Cubic NiLu2S4 from first principles

This crystal was built from FeRh2S4 (Fd-3m) by replacing Fe by Ni, then replacing Rh by Lu.

The geometry is from PBEsol (VASP, 500 eV cutoff) under symmetry constraints. Values from the machine-learned potential PET-OMat-S, r2SCAN (GPAW) and MS-PBEl (VASP) follow a separate relaxation.

Computing times, on virtual CPUs of a shared Intel Xeon server
Method | k-points | One run
PBEsol (VASP) | 6×6×6 | not given
r2SCAN (GPAW) | 6×6×6 | 25 min on 8 CPUs
MS-PBEl (VASP) | 6×6×6 | not given
HSE06 (VASP) | 4×4×4 | not given
PET-OMat-S | n/a | under 1 s on 1 CPU
PBEsol+DMFT (w2dynamics) | 6×6×6 | not given
One run is the wall time to compute the 14-atom cell from scratch, at fixed geometry with those k-points, plus any analysis of its bands, orbitals and charges, which differs between methods. DMFT's k-points and times are for primitive cells, which can have fewer atoms, and one run covers its bands and all the iterations of its loop.

The formation energy's elemental references include the S8 molecule. MS-PBEl is a meta-GGA “made simple”, meant for molecules on metals. The density of states is a broadened average over interpolated bands, and can be 20% or more from the value at the Fermi level itself. Bulk NiLu2S4 was computed with parallel spins. At its relaxed geometry under PBEsol, one antiparallel start ends about 35 meV per magnetic atom lower, so the moment, gap and stability given are not the ground state's.

The crystal is cubic, Fd-3m (No. 227, origin choice 1), with a = 10.523 Å. Its sites are S 32e (0.1263, 0.1263, 0.3737); Ni 8a (0, 0, 0); Lu 16d (0.1250, 0.1250, 0.6250).

At 0 K, PET-OMat-S finds no imaginary vibration at the zone centre.

Formation energy (eV/atom): PBEsol gives −1.401, PET-OMat-S gives −1.427, r2SCAN gives −1.681, MS-PBEl gives −1.397
Spin moment per atom (μB): PBEsol gives 0.25, r2SCAN gives 0.29, MS-PBEl gives 0.29
Volume per atom (Å³): PBEsol gives 20.81, PET-OMat-S gives 22.07, r2SCAN gives 21.67, MS-PBEl gives 22.02
Bulk modulus (GPa): PET-OMat-S gives 63
Density of states within 0.4 eV of E_F (states/eV per atom): PBEsol gives 0.61, r2SCAN gives 0.47, MS-PBEl gives 0.48

It has no band gap in PBEsol, and the states at the Fermi level are mainly Ni d and S p. Dynamical mean-field theory (PBEsol+DMFT in w2dynamics; U = 8.5 eV and J = 0.93 eV on Ni d; a static U of 3 eV on S p; no 4f states) describes the paramagnet at 600 K. Such results depend on U and J, and some true Mott insulators stay metals. The paramagnet is a metal whose quasiparticles are damped, so its mass enhancement is rough. It has a mass enhancement of 2.6 and unscreened d moments of up to 1.1 μB.